Relaxed structures: TiNF

In TiNF, one Ti atom in 10 was replaced by Nb or In. All runs used one cell of 30 atoms, in which the atoms and the lattice relaxed.

TiNF (I41md), relaxed in PBEsol (VASP):
{"group": "I4_1md", "cell": {"a": 3.858, "c": 9.884}, "sites": [["F", "4a", 0, 0, 0.3906], ["N", "4a", 0, 0, 0.8331], ["Ti", "4a", 0, 0, 0.6513]]}

Nb substituting for Ti in TiNF (I41md), 1 in 10, relaxed in PBEsol (VASP):
30
Lattice="5.7971 1.9462 4.9488 1.9327 -5.8397 -4.9488 -1.9327 5.8397 -4.9488" pbc="T T T"
Ti -0.009 0.062 -6.465
F 1.919 -0.019 -6.361
N 3.845 1.919 -5.782
N 0.02 1.974 -5.782
Ti 3.885 -1.961 -3.965
Ti 3.846 1.905 -3.974
Ti 0.019 1.988 -3.974
F 3.865 -3.893 -3.865
F 0.009 0.044 -3.89
F 3.87 -0.022 -3.883
F 3.856 3.848 -3.89
F -0.005 3.914 -3.883
N 1.922 -1.944 -3.281
N 1.932 1.946 -3.286
N 5.78 1.974 -3.306
Ti 5.806 -2.009 -1.516
Ti 1.943 -1.926 -1.459
Ti 1.932 1.946 -1.482
Ti 1.922 5.819 -1.459
F 3.878 -1.928 -1.412
F -0.002 1.947 -1.375
F 3.867 1.946 -1.375
F 3.865 5.839 -1.376
N 1.931 0.005 -0.815
N 5.797 0 -0.84
N 1.934 3.888 -0.815
Ti 1.912 0.014 0.984
Nb 5.797 0 0.984
N 3.881 3.865 1.643
N 3.876 -0.003 1.668

In substituting for Ti in TiNF (I41md), 1 in 10, spin-polarized, relaxed in PBEsol (VASP):
30
Lattice="5.7809 1.9614 4.9905 1.9313 -5.8974 -4.9905 -1.9313 5.8974 -4.9905" pbc="T T T"
F 1.911 0.018 -6.288
N 3.826 1.879 -5.845
N 0.026 2.049 -5.845
Ti 3.829 1.898 -4.059
Ti 0.023 2.03 -4.059
Ti 3.837 -1.995 -3.988
F 3.895 -0.038 -3.963
F -0.043 3.966 -3.963
F 3.857 -3.933 -3.832
N 5.785 1.916 -3.307
N 1.926 1.964 -3.326
N 1.993 -1.916 -3.233
Ti 5.793 -1.937 -1.496
Ti 5.771 1.929 -1.496
Ti 1.926 1.964 -1.513
Ti 1.949 -1.928 -1.427
F 0.007 1.865 -1.375
F 3.846 2.063 -1.375
Ti 1.903 5.856 -1.427
F 3.873 -1.987 -1.298
F 3.851 5.893 -1.264
N 5.782 -0.004 -1.151
N 1.989 0.05 -0.794
N 1.864 3.878 -0.794
F 5.903 -2.103 0.876
F 5.661 2.095 0.876
Ti 1.947 0.026 1.003
In 5.782 -0.004 1.035
N 3.848 3.973 1.684
N 3.791 -0.053 1.758
